Relaxed structures: Ba3Si6N2O12

A uniaxial stress strained Ba3Si6N2O12 along [1-100]. Positive strain is tensile. Indices refer to the conventional cell of the ordered crystal (P-3). The atoms and the rest of the lattice relaxed, so that the only stress is the imposed one.

Ba3Si6N2O12 (P-3), relaxed in r2SCAN (VASP):
{"group": "P-3", "cell": {"a": 7.519, "c": 6.488}, "sites": [["Ba", "1a", 0, 0, 0], ["Ba", "2d", "1/3", "2/3", 0.1022], ["N", "2d", "1/3", "2/3", 0.5654], ["O", "6g", 0.0154, 0.318, 0.4103], ["O", "6g", 0.0612, 0.3605, 0.8288], ["Si", "6g", 0.1714, 0.4069, 0.6106]]}

Ba3Si6N2O12 (P-3), -2% uniaxial strain along [1-100], relaxed in r2SCAN (VASP):
{"group": "P-1", "cell": {"a": 6.515, "b": 7.42, "c": 7.423, "alpha": 61.39, "beta": 89.28, "gamma": 89.8}, "sites": [["Ba", "1a", 0, 0, 0], ["Ba", "2i", 0.1035, 0.6672, 0.665], ["N", "2i", 0.4341, 0.3336, 0.3314], ["O", "2i", 0.1715, 0.637, 0.0625], ["O", "2i", 0.1717, 0.303, 0.6407], ["O", "2i", 0.1731, 0.0586, 0.2985], ["O", "2i", 0.4068, 0.6939, 0.3256], ["O", "2i", 0.4085, 0.9865, 0.6983], ["O", "2i", 0.4131, 0.3128, 0.9836], ["Si", "2i", 0.3872, 0.5919, 0.1727], ["Si", "2i", 0.3891, 0.2383, 0.5914], ["Si", "2i", 0.3909, 0.1683, 0.2337]]}

Ba3Si6N2O12 (P-3), -2% uniaxial strain along [1-100], relaxed in PBEsol (VASP):
{"group": "P-1", "cell": {"a": 6.464, "b": 7.409, "c": 7.412, "alpha": 61.4, "beta": 89.24, "gamma": 89.8}, "sites": [["Ba", "1a", 0, 0, 0], ["Ba", "2i", 0.1033, 0.6672, 0.6648], ["N", "2i", 0.4339, 0.3337, 0.3311], ["O", "2i", 0.1673, 0.3053, 0.6416], ["O", "2i", 0.1676, 0.6384, 0.0589], ["O", "2i", 0.1687, 0.0553, 0.3007], ["O", "2i", 0.403, 0.6941, 0.3262], ["O", "2i", 0.4049, 0.9861, 0.6992], ["O", "2i", 0.4092, 0.312, 0.9828], ["Si", "2i", 0.3857, 0.5926, 0.1709], ["Si", "2i", 0.3875, 0.2398, 0.5919], ["Si", "2i", 0.3893, 0.1662, 0.2348]]}

Ba3Si6N2O12 (P-3), -1% uniaxial strain along [1-100], relaxed in r2SCAN (VASP):
{"group": "P-1", "cell": {"a": 6.501, "b": 7.47, "c": 7.471, "alpha": 60.69, "beta": 89.64, "gamma": 89.88}, "sites": [["Ba", "1a", 0, 0, 0], ["Ba", "2i", 0.1029, 0.6668, 0.6658], ["N", "2i", 0.4343, 0.3334, 0.3324], ["O", "2i", 0.1713, 0.6382, 0.0618], ["O", "2i", 0.1715, 0.3013, 0.6401], ["O", "2i", 0.1721, 0.06, 0.2989], ["O", "2i", 0.4085, 0.6956, 0.3217], ["O", "2i", 0.4094, 0.9855, 0.6979], ["O", "2i", 0.4116, 0.3156, 0.9841], ["Si", "2i", 0.3883, 0.5924, 0.172], ["Si", "2i", 0.3893, 0.2369, 0.5923], ["Si", "2i", 0.3901, 0.1699, 0.2346]]}

Ba3Si6N2O12 (P-3), -1% uniaxial strain along [1-100], relaxed in PBEsol (VASP):
{"group": "P-1", "cell": {"a": 6.45, "b": 7.459, "c": 7.459, "alpha": 60.69, "beta": 89.62, "gamma": 89.88}, "sites": [["Ba", "1a", 0, 0, 0], ["Ba", "2i", 0.1027, 0.6668, 0.6657], ["N", "2i", 0.434, 0.3335, 0.3323], ["O", "2i", 0.1671, 0.3035, 0.6412], ["O", "2i", 0.1672, 0.6396, 0.0583], ["O", "2i", 0.1677, 0.0567, 0.301], ["O", "2i", 0.4047, 0.6962, 0.322], ["O", "2i", 0.4057, 0.985, 0.6988], ["O", "2i", 0.4078, 0.3151, 0.9833], ["Si", "2i", 0.3867, 0.5931, 0.1702], ["Si", "2i", 0.3876, 0.2383, 0.5929], ["Si", "2i", 0.3885, 0.1679, 0.2358]]}

Ba3Si6N2O12 (P-3), +1% uniaxial strain along [1-100], relaxed in r2SCAN (VASP):
{"group": "P-1", "cell": {"a": 6.478, "b": 7.492, "c": 7.569, "alpha": 119.66, "beta": 90.15, "gamma": 90.21}, "sites": [["Ba", "1a", 0, 0, 0], ["Ba", "2i", 0.1015, 0.6676, 0.3346], ["N", "2i", 0.435, 0.3341, 0.6674], ["O", "2i", 0.1703, 0.2999, 0.3623], ["O", "2i", 0.1708, 0.6387, 0.9357], ["O", "2i", 0.1712, 0.0607, 0.7014], ["O", "2i", 0.409, 0.985, 0.3051], ["O", "2i", 0.4113, 0.6968, 0.6805], ["O", "2i", 0.4122, 0.3145, 0.0136], ["Si", "2i", 0.3887, 0.2364, 0.4092], ["Si", "2i", 0.3895, 0.5937, 0.8279], ["Si", "2i", 0.3905, 0.1708, 0.7645]]}

Ba3Si6N2O12 (P-3), +1% uniaxial strain along [1-100], relaxed in PBEsol (VASP):
{"group": "P-1", "cell": {"a": 6.426, "b": 7.48, "c": 7.557, "alpha": 119.66, "beta": 90.15, "gamma": 90.22}, "sites": [["Ba", "1a", 0, 0, 0], ["Ba", "2i", 0.1013, 0.6676, 0.3345], ["N", "2i", 0.4347, 0.3342, 0.6675], ["O", "2i", 0.1661, 0.302, 0.361], ["O", "2i", 0.1666, 0.6399, 0.9392], ["O", "2i", 0.1668, 0.0576, 0.6994], ["O", "2i", 0.4053, 0.9843, 0.3046], ["O", "2i", 0.4073, 0.6977, 0.6805], ["O", "2i", 0.4085, 0.3142, 0.0143], ["Si", "2i", 0.3871, 0.2376, 0.4086], ["Si", "2i", 0.3878, 0.5945, 0.8297], ["Si", "2i", 0.3889, 0.1689, 0.7634]]}

Ba3Si6N2O12 (P-3), +2% uniaxial strain along [1-100], relaxed in r2SCAN (VASP):
{"group": "P-1", "cell": {"a": 6.469, "b": 7.467, "c": 7.619, "alpha": 119.33, "beta": 90.34, "gamma": 90.39}, "sites": [["Ba", "1a", 0, 0, 0], ["Ba", "2i", 0.1006, 0.6686, 0.3363], ["N", "2i", 0.4355, 0.3348, 0.6681], ["O", "2i", 0.1695, 0.3004, 0.364], ["O", "2i", 0.1703, 0.6377, 0.9321], ["O", "2i", 0.1714, 0.0604, 0.7023], ["O", "2i", 0.4079, 0.9854, 0.3074], ["O", "2i", 0.4123, 0.6961, 0.6788], ["O", "2i", 0.4144, 0.3112, 0.0119], ["Si", "2i", 0.3881, 0.2372, 0.4114], ["Si", "2i", 0.3896, 0.5942, 0.827], ["Si", "2i", 0.3918, 0.1703, 0.7647]]}

Ba3Si6N2O12 (P-3), +2% uniaxial strain along [1-100], relaxed in PBEsol (VASP):
{"group": "P-1", "cell": {"a": 6.418, "b": 7.453, "c": 7.607, "alpha": 119.32, "beta": 90.37, "gamma": 90.41}, "sites": [["Ba", "1a", 0, 0, 0], ["Ba", "2i", 0.1004, 0.6687, 0.3366], ["N", "2i", 0.4352, 0.3349, 0.6682], ["O", "2i", 0.1654, 0.3027, 0.3627], ["O", "2i", 0.166, 0.639, 0.9352], ["O", "2i", 0.1669, 0.0572, 0.7001], ["O", "2i", 0.404, 0.9847, 0.3069], ["O", "2i", 0.4083, 0.6969, 0.6784], ["O", "2i", 0.4108, 0.3104, 0.0125], ["Si", "2i", 0.3865, 0.2385, 0.411], ["Si", "2i", 0.3878, 0.595, 0.8286], ["Si", "2i", 0.3902, 0.1683, 0.7636]]}

Ba3Si6N2O12 (P-3), +2% uniaxial strain along [1-100], other dimensions held, relaxed in r2SCAN (VASP):
{"group": "P-1", "cell": {"a": 6.489, "b": 7.52, "c": 7.633, "alpha": 119.51, "beta": 90.0, "gamma": 90.0}, "sites": [["Ba", "1a", 0, 0, 0], ["Ba", "2i", 0.0998, 0.3326, 0.6656], ["N", "2i", 0.4361, 0.6672, 0.3328], ["O", "2i", 0.1699, 0.9347, 0.6354], ["O", "2i", 0.1702, 0.7058, 0.0675], ["O", "2i", 0.1719, 0.3597, 0.2943], ["O", "2i", 0.41, 0.679, 0.693], ["O", "2i", 0.4136, 0.0157, 0.3192], ["O", "2i", 0.4154, 0.3026, 0.9875], ["Si", "2i", 0.389, 0.826, 0.5893], ["Si", "2i", 0.39, 0.7664, 0.173], ["Si", "2i", 0.3917, 0.4069, 0.2344]]}

Ba3Si6N2O12 (P-3), +2% uniaxial strain along [1-100], other dimensions held, relaxed in PBEsol (VASP):
{"group": "P-1", "cell": {"a": 6.437, "b": 7.508, "c": 7.621, "alpha": 119.51, "beta": 90.0, "gamma": 90.0}, "sites": [["Ba", "1a", 0, 0, 0], ["Ba", "2i", 0.0995, 0.3324, 0.6656], ["N", "2i", 0.4358, 0.6673, 0.3328], ["O", "2i", 0.1658, 0.9381, 0.6367], ["O", "2i", 0.1659, 0.7037, 0.0643], ["O", "2i", 0.1675, 0.3587, 0.2964], ["O", "2i", 0.4062, 0.679, 0.6938], ["O", "2i", 0.4097, 0.0166, 0.3191], ["O", "2i", 0.4116, 0.3017, 0.9868], ["Si", "2i", 0.3874, 0.8277, 0.59], ["Si", "2i", 0.3883, 0.7654, 0.1713], ["Si", "2i", 0.3901, 0.4063, 0.2355]]}
